Relaxed structures: In4AlP3Sb2

In In4AlP3Sb2, every Sb atom was replaced by As or Bi. Each began in the structure of In4AlP3Sb2, and the atoms and the lattice relaxed within its symmetry.

In4AlP3Sb2 (I-4m2), relaxed in PBEsol (VASP):
{"group": "I-4m2", "cell": {"a": 4.299, "c": 30.139}, "sites": [["Al", "2a", 0, 0, 0], ["In", "4e", 0, 0, 0.2032], ["In", "4e", 0, 0, 0.3907], ["P", "2d", 0, 0.5, 0.75], ["P", "4f", 0, 0.5, 0.1563], ["Sb", "4f", 0, 0.5, 0.5512]]}

In4AlP3Sb2 (I-4m2), relaxed in vdW-DF2 (VASP):
{"group": "I-4m2", "cell": {"a": 4.469, "c": 31.388}, "sites": [["Al", "2a", 0, 0, 0], ["In", "4e", 0, 0, 0.2031], ["In", "4e", 0, 0, 0.3913], ["P", "2d", 0, 0.5, 0.75], ["P", "4f", 0, 0.5, 0.156], ["Sb", "4f", 0, 0.5, 0.5503]]}

In4AlP3Sb2 (I-4m2), relaxed in AM05 (SIESTA):
{"group": "I-4m2", "cell": {"a": 4.325, "c": 30.379}, "sites": [["Al", "2a", 0, 0, 0], ["In", "4e", 0, 0, 0.2031], ["In", "4e", 0, 0, 0.3912], ["P", "2d", 0, 0.5, 0.75], ["P", "4f", 0, 0.5, 0.1559], ["Sb", "4f", 0, 0.5, 0.5508]]}

In4AlP3As2 (I-4m2), relaxed in PBEsol (VASP):
{"group": "I-4m2", "cell": {"a": 4.165, "c": 29.291}, "sites": [["Al", "2a", 0, 0, 0], ["As", "4f", 0, 0.5, 0.5458], ["In", "4e", 0, 0, 0.2], ["In", "4e", 0, 0, 0.4001], ["P", "2d", 0, 0.5, 0.75], ["P", "4f", 0, 0.5, 0.1499]]}

In4AlP3As2 (I-4m2), relaxed in AM05 (SIESTA):
{"group": "I-4m2", "cell": {"a": 4.193, "c": 29.534}, "sites": [["Al", "2a", 0, 0, 0], ["As", "4f", 0, 0.5, 0.5458], ["In", "4e", 0, 0, 0.2], ["In", "4e", 0, 0, 0.4001], ["P", "2d", 0, 0.5, 0.75], ["P", "4f", 0, 0.5, 0.1499]]}

In4AlP3Bi2 (I-4m2), relaxed in PBEsol (VASP):
{"group": "I-4m2", "cell": {"a": 4.349, "c": 30.519}, "sites": [["Al", "2a", 0, 0, 0], ["Bi", "4f", 0, 0.5, 0.5528], ["In", "4e", 0, 0, 0.2045], ["In", "4e", 0, 0, 0.3871], ["P", "2d", 0, 0.5, 0.75], ["P", "4f", 0, 0.5, 0.1587]]}

In4AlP3Bi2 (I-4m2), relaxed in vdW-DF2 (VASP):
{"group": "I-4m2", "cell": {"a": 4.528, "c": 31.952}, "sites": [["Al", "2a", 0, 0, 0], ["Bi", "4f", 0, 0.5, 0.5522], ["In", "4e", 0, 0, 0.2046], ["In", "4e", 0, 0, 0.3873], ["P", "2d", 0, 0.5, 0.75], ["P", "4f", 0, 0.5, 0.1587]]}

In4AlP3Bi2 (I-4m2), relaxed in AM05 (SIESTA):
{"group": "I-4m2", "cell": {"a": 4.38, "c": 30.794}, "sites": [["Al", "2a", 0, 0, 0], ["Bi", "4f", 0, 0.5, 0.5526], ["In", "4e", 0, 0, 0.2044], ["In", "4e", 0, 0, 0.3875], ["P", "2d", 0, 0.5, 0.75], ["P", "4f", 0, 0.5, 0.1584]]}

In4AlP3As2 (I-4m2), held on the lattice of In4AlP3Sb2, relaxed in r2SCAN (VASP):
{"group": "I-4m2", "cell": {"a": 4.315, "c": 30.305}, "sites": [["Al", "2a", 0, 0, 0], ["As", "4f", 0, 0.5, 0.5457], ["In", "4e", 0, 0, 0.2], ["In", "4e", 0, 0, 0.4003], ["P", "2d", 0, 0.5, 0.75], ["P", "4f", 0, 0.5, 0.1498]]}

In4AlP3As2 (I-4m2), held on the lattice of In4AlP3Sb2, relaxed in PBEsol (VASP):
{"group": "I-4m2", "cell": {"a": 4.299, "c": 30.139}, "sites": [["Al", "2a", 0, 0, 0], ["As", "4f", 0, 0.5, 0.5461], ["In", "4e", 0, 0, 0.2001], ["In", "4e", 0, 0, 0.3999], ["P", "2d", 0, 0.5, 0.75], ["P", "4f", 0, 0.5, 0.1501]]}

In4AlP3As2 (I-4m2), held on the lattice of In4AlP3Sb2, relaxed in AM05 (SIESTA):
{"group": "I-4m2", "cell": {"a": 4.325, "c": 30.381}, "sites": [["Al", "2a", 0, 0, 0], ["As", "4f", 0, 0.5, 0.546], ["In", "4e", 0, 0, 0.2], ["In", "4e", 0, 0, 0.4001], ["P", "2d", 0, 0.5, 0.75], ["P", "4f", 0, 0.5, 0.15]]}
